Relaxed structures: Sc5Te2

One point defect at a time was put into Sc5Te2: Sc vacancy (site 2 of 5); Te vacancy (site 1 of 2); Te interstitial. The perfect cell has 28 atoms. Its lattice was held, and the atoms relaxed.

Sc5Te2 (Cmcm), relaxed in r2SCAN:
{"group": "Cmcm", "cell": {"a": 4.204, "b": 36.683, "c": 4.181}, "sites": [["Sc", "4c", 0, 0.0331, 0.25], ["Sc", "4c", 0, 0.1748, 0.75], ["Sc", "4c", 0, 0.25, 0.25], ["Sc", "4c", 0, 0.388, 0.75], ["Sc", "4c", 0, 0.4653, 0.25], ["Te", "4c", 0, 0.0948, 0.75], ["Te", "4c", 0, 0.3091, 0.75]]}

Sc5Te2 (started in Cmcm), relaxed in PBEsol (doubtful: it relaxed to a cell whose proportions differ from the given one's by over 8%):
{"group": "P2_1/m", "cell": {"a": 4.147, "b": 4.116, "c": 18.312, "beta": 96.5}, "sites": [["Sc", "2e", 0.0331, 0.75, 0.0663], ["Sc", "2e", 0.1744, 0.25, 0.3488], ["Sc", "2e", 0.2499, 0.75, 0.4998], ["Sc", "2e", 0.3879, 0.25, 0.776], ["Sc", "2e", 0.4654, 0.75, 0.9309], ["Te", "2e", 0.0944, 0.25, 0.1887], ["Te", "2e", 0.309, 0.25, 0.618]]}

A neutral Sc vacancy (site 2 of 5) in Sc5Te2 (Cmcm), 28-atom cell, relaxed in r2SCAN:
27
Lattice="-4.2037 0 -4.1808 4.2037 0 -4.1808 -2.1018 -18.3414 0" pbc="T T T"
Sc -2.1 -17.139 -7.316
Sc 0.056 -6.387 -7.316
Te -0.001 -3.478 -7.316
Te -2.102 -7.032 -5.272
Sc -4.204 -17.061 -5.227
Sc 0 -17.061 -5.225
Te -2.102 -14.865 -5.229
Sc -2.102 -11.955 -5.175
Sc 0 -9.17 -5.226
Te 2.102 -7.032 -5.18
Sc -2.102 -4.118 -5.221
Sc 2.102 -4.118 -5.231
Sc 0 -1.216 -5.226
Sc -2.103 -17.132 -3.136
Sc -4.197 -14.222 -3.136
Sc -0.006 -14.222 -3.136
Te -4.246 -11.309 -3.136
Te 0.042 -11.309 -3.136
Sc -2.102 -9.168 -3.136
Sc -0.056 -6.387 -3.136
Te 0.001 -3.479 -3.136
Sc -2.102 -1.277 -3.136
Sc 2.102 -1.274 -3.136
Sc -2.102 -11.955 -1.096
Te -2.102 -14.865 -1.042
Sc 0 -9.17 -1.045
Sc 0 -1.216 -1.045

A neutral Sc vacancy (site 2 of 5) in Sc5Te2 (Cmcm), 28-atom cell, relaxed in PBEsol (doubtful: it relaxed to a cell whose proportions differ from the given one's by over 8%):
27
Lattice="-4.1467 0 -4.1164 4.1467 0 -4.1164 -2.0733 -18.1941 0" pbc="T T T"
Sc -2.073 -16.999 -7.204
Sc 0.062 -6.326 -7.204
Te -0.001 -3.437 -7.204
Te -2.073 -6.988 -5.195
Sc -4.147 -16.93 -5.145
Sc 0 -16.93 -5.146
Te -2.073 -14.758 -5.148
Sc -2.073 -11.869 -5.091
Sc 0 -9.095 -5.146
Te 2.073 -6.988 -5.096
Sc -2.073 -4.093 -5.142
Sc 2.073 -4.093 -5.149
Sc 0 -1.207 -5.145
Sc -2.074 -16.994 -3.087
Sc -4.142 -14.1 -3.087
Sc -0.004 -14.1 -3.087
Te -4.19 -11.206 -3.087
Te 0.043 -11.206 -3.087
Sc -2.073 -9.096 -3.087
Sc -0.062 -6.326 -3.087
Te 0 -3.438 -3.087
Sc -2.073 -1.262 -3.087
Sc 2.073 -1.258 -3.087
Sc -2.073 -11.869 -1.084
Te -2.073 -14.758 -1.027
Sc 0 -9.095 -1.029
Sc 0 -1.207 -1.029

A neutral Te vacancy (site 1 of 2) in Sc5Te2 (Cmcm), 28-atom cell, relaxed in r2SCAN:
27
Lattice="-4.2037 0 -4.1808 4.2037 0 -4.1808 -2.1018 -18.3414 0" pbc="T T T"
Sc -2.117 -17.109 -7.316
Sc -0.001 -6.451 -7.316
Te 0.002 -3.492 -7.316
Sc -0.001 -9.494 -5.731
Sc -4.203 -17.031 -5.216
Sc 0.001 -17.031 -5.236
Te -2.101 -14.832 -5.225
Sc -2.101 -11.903 -5.23
Te -2.103 -7.038 -5.226
Te 2.101 -7.038 -5.226
Sc -2.102 -4.119 -5.227
Sc 2.102 -4.119 -5.225
Sc 0 -1.209 -5.217
Sc -4.205 -9.494 -4.72
Sc -2.085 -17.11 -3.136
Sc 0.003 -14.223 -3.136
Sc -4.204 -13.848 -3.136
Te -0.002 -11.414 -3.136
Sc -1.699 -9.093 -3.136
Sc 1.697 -9.092 -3.136
Sc -0.001 -6.397 -3.136
Te -0.002 -3.474 -3.136
Sc 2.112 -1.254 -3.136
Sc -2.112 -1.237 -3.136
Sc 0 -1.209 -1.055
Te -2.101 -14.832 -1.046
Sc -2.101 -11.903 -1.041

A neutral Te vacancy (site 1 of 2) in Sc5Te2 (Cmcm), 28-atom cell, relaxed in PBEsol (doubtful: it relaxed to a cell whose proportions differ from the given one's by over 8%):
27
Lattice="-4.1467 0 -4.1164 4.1467 0 -4.1164 -2.0733 -18.1941 0" pbc="T T T"
Sc -2.085 -16.969 -7.204
Sc -0.001 -6.386 -7.204
Te 0.002 -3.449 -7.204
Sc 0 -9.406 -5.631
Sc 0 -16.902 -5.152
Sc -4.146 -16.902 -5.139
Te -2.073 -14.721 -5.145
Sc -2.072 -11.809 -5.148
Te -2.074 -6.989 -5.145
Te 2.072 -6.989 -5.146
Sc -2.074 -4.09 -5.147
Sc 2.073 -4.09 -5.144
Sc 0 -1.203 -5.139
Sc -4.147 -9.406 -4.66
Sc -2.061 -16.971 -3.087
Sc 0.002 -14.108 -3.087
Sc -4.147 -13.742 -3.087
Te -0.001 -11.326 -3.087
Sc -1.686 -9.019 -3.087
Sc 1.685 -9.018 -3.087
Sc 0 -6.345 -3.087
Te -0.002 -3.434 -3.087
Sc -2.081 -1.228 -3.087
Sc 2.081 -1.238 -3.087
Te -2.073 -14.721 -1.03
Sc -2.072 -11.809 -1.027
Sc 0 -1.203 -1.035

A neutral Te interstitial in Sc5Te2 (Cmcm), 28-atom cell, relaxed in r2SCAN:
29
Lattice="-4.2037 0 -4.1808 4.2037 0 -4.1808 -2.1018 -18.3414 0" pbc="T T T"
Sc -1.714 -16.797 -7.251
Te 0.325 -2.865 -7.123
Sc -4.201 -16.826 -5.583
Sc -2.096 -11.923 -5.417
Sc -0.016 -9.377 -5.449
Te -2.104 -7.326 -5.392
Te -2.101 -14.755 -5.183
Sc -0.469 -0.935 -5.153
Sc -2.102 -4.012 -4.921
Sc 0.003 -17.025 -4.664
Sc 2.1 -1.587 -3.497
Sc -2.096 -9.407 -3.373
Sc 2.094 -9.319 -3.354
Sc -4.132 -6.635 -3.398
Sc -0.075 -6.633 -3.398
Te -4.221 -11.422 -3.334
Te 0.016 -11.433 -3.324
Te 2.102 -4.817 -3.345
Sc -2.485 -16.802 -3.068
Sc -4.2 -14.198 -3.092
Sc 0.005 -14.233 -3.111
Te -0.328 -2.869 -2.936
Sc -2.102 -0.759 -2.567
Sc -2.109 -4.577 -1.778
Te -2.102 -7.389 -1.366
Sc 0.013 -9.379 -1.26
Sc -2.11 -11.91 -1.245
Te -2.096 -14.749 -1.007
Sc 0.469 -0.931 -0.974

A neutral Te interstitial in Sc5Te2 (Cmcm), 28-atom cell, relaxed in PBEsol:
29
Lattice="-4.1467 0 -4.1164 4.1467 0 -4.1164 -2.0733 -18.1941 0" pbc="T T T"
Sc -2.053 -16.755 -7.092
Te 0.315 -2.834 -7.026
Sc -0.015 -9.299 -5.367
Sc -2.066 -11.846 -5.331
Te -2.072 -7.242 -5.328
Sc -4.148 -16.611 -5.065
Sc -0.451 -0.911 -5.105
Te -2.041 -14.647 -5.047
Sc 0.001 -16.83 -4.877
Sc -2.074 -3.942 -4.874
Sc 2.073 -1.535 -3.522
Sc -4.089 -6.598 -3.355
Sc -0.057 -6.598 -3.352
Te -4.162 -11.352 -3.284
Te 0.017 -11.344 -3.274
Sc -2.074 -9.334 -3.331
Sc 2.075 -9.251 -3.305
Te 2.073 -4.754 -3.332
Sc -2.094 -16.757 -2.974
Sc -4.147 -14.14 -3.001
Sc 0 -14.123 -2.972
Te -0.316 -2.834 -2.91
Sc -2.074 -0.687 -2.67
Sc -2.074 -4.556 -1.806
Te -2.074 -7.327 -1.345
Sc -2.08 -11.834 -1.226
Sc 0.016 -9.296 -1.248
Sc 0.449 -0.912 -0.988
Te -2.105 -14.642 -0.934
